Relaxed structures: Cs2LiYCl6

A uniaxial stress strained Cs2LiYCl6 along [001]. Positive strain is tensile. The atoms and the rest of the lattice relaxed, so that the only stress is the imposed one.

Cs2LiYCl6 (Fm-3m), relaxed in PBE (VASP):
{"group": "Fm-3m", "cell": {"a": 10.613}, "sites": [["Cl", "24e", 0, 0, 0.2494], ["Cs", "8c", 0.25, 0.25, 0.25], ["Li", "4b", 0, 0, 0.5], ["Y", "4a", 0, 0, 0]]}

Cs2LiYCl6 (Fm-3m), -0.8% uniaxial strain along [001], relaxed in PBE (VASP):
{"group": "I4/mmm", "cell": {"a": 7.528, "c": 10.528}, "sites": [["Cl", "4e", 0, 0, 0.2511], ["Cl", "8h", 0.2486, 0.2486, 0], ["Cs", "4d", 0, 0.5, 0.25], ["Li", "2b", 0, 0, 0.5], ["Y", "2a", 0, 0, 0]]}

Cs2LiYCl6 (Fm-3m), -0.8% uniaxial strain along [001], relaxed in LDA (Quantum ESPRESSO):
{"group": "I4/mmm", "cell": {"a": 7.179, "c": 10.044}, "sites": [["Cl", "4e", 0, 0, 0.2562], ["Cl", "8h", 0.2458, 0.2458, 0.5], ["Cs", "4d", 0, 0.5, 0.25], ["Li", "2b", 0, 0, 0.5], ["Y", "2a", 0, 0, 0]]}

Cs2LiYCl6 (Fm-3m), -1.6% uniaxial strain along [001], relaxed in PBE (VASP):
{"group": "I4/mmm", "cell": {"a": 7.552, "c": 10.443}, "sites": [["Cl", "4e", 0, 0, 0.2529], ["Cl", "8h", 0.2478, 0.2478, 0], ["Cs", "4d", 0, 0.5, 0.25], ["Li", "2b", 0, 0, 0.5], ["Y", "2a", 0, 0, 0]]}

Cs2LiYCl6 (Fm-3m), -1.6% uniaxial strain along [001], relaxed in LDA (Quantum ESPRESSO):
{"group": "I4/mmm", "cell": {"a": 7.196, "c": 9.963}, "sites": [["Cl", "4e", 0, 0, 0.2576], ["Cl", "8h", 0.2463, 0.2463, 0.5], ["Cs", "4d", 0, 0.5, 0.25], ["Li", "2b", 0, 0, 0.5], ["Y", "2a", 0, 0, 0]]}

Cs2LiYCl6 (Fm-3m), -2.4% uniaxial strain along [001], relaxed in PBE (VASP):
{"group": "I4/mmm", "cell": {"a": 7.58, "c": 10.358}, "sites": [["Cl", "4e", 0, 0, 0.2547], ["Cl", "8h", 0.2469, 0.2469, 0], ["Cs", "4d", 0, 0.5, 0.25], ["Li", "2b", 0, 0, 0.5], ["Y", "2a", 0, 0, 0]]}

Cs2LiYCl6 (Fm-3m), -2.4% uniaxial strain along [001], relaxed in LDA (Quantum ESPRESSO):
{"group": "I4/mmm", "cell": {"a": 7.215, "c": 9.882}, "sites": [["Cl", "4e", 0, 0, 0.259], ["Cl", "8h", 0.2468, 0.2468, 0.5], ["Cs", "4d", 0, 0.5, 0.25], ["Li", "2b", 0, 0, 0.5], ["Y", "2a", 0, 0, 0]]}

Cs2LiYCl6 (Fm-3m), -2.4% uniaxial strain along [001], other dimensions held, relaxed in PBE (VASP):
{"group": "I4/mmm", "cell": {"a": 7.504, "c": 10.358}, "sites": [["Cl", "4e", 0, 0, 0.2541], ["Cl", "8h", 0.2488, 0.2488, 0], ["Cs", "4d", 0, 0.5, 0.25], ["Li", "2b", 0, 0, 0.5], ["Y", "2a", 0, 0, 0]]}

Cs2LiYCl6 (Fm-3m), -2.4% uniaxial strain along [001], other dimensions held, relaxed in LDA (Quantum ESPRESSO):
{"group": "I4/mmm", "cell": {"a": 7.16, "c": 9.882}, "sites": [["Cl", "4e", 0, 0, 0.2587], ["Cl", "8h", 0.2456, 0.2456, 0.5], ["Cs", "4d", 0, 0.5, 0.25], ["Li", "2b", 0, 0, 0.5], ["Y", "2a", 0, 0, 0]]}
